Relaxed structures: PbSrHfZrO6

In PbSrHfZrO6, every Zr atom was replaced by Ti or Nb. Each began in the structure of PbSrHfZrO6, and the atoms and the lattice relaxed within its symmetry.

PbSrHfTiO6 (F-43m), held on the lattice of PbSrHfZrO6, relaxed in PBEsol (GPAW):
{"group": "F-43m", "cell": {"a": 8.249}, "sites": [["Hf", "4a", 0, 0, 0], ["O", "24f", 0, 0, 0.2564], ["Pb", "4c", 0.25, 0.25, 0.25], ["Sr", "4d", 0.25, 0.25, 0.75], ["Ti", "4b", 0, 0, 0.5]]}
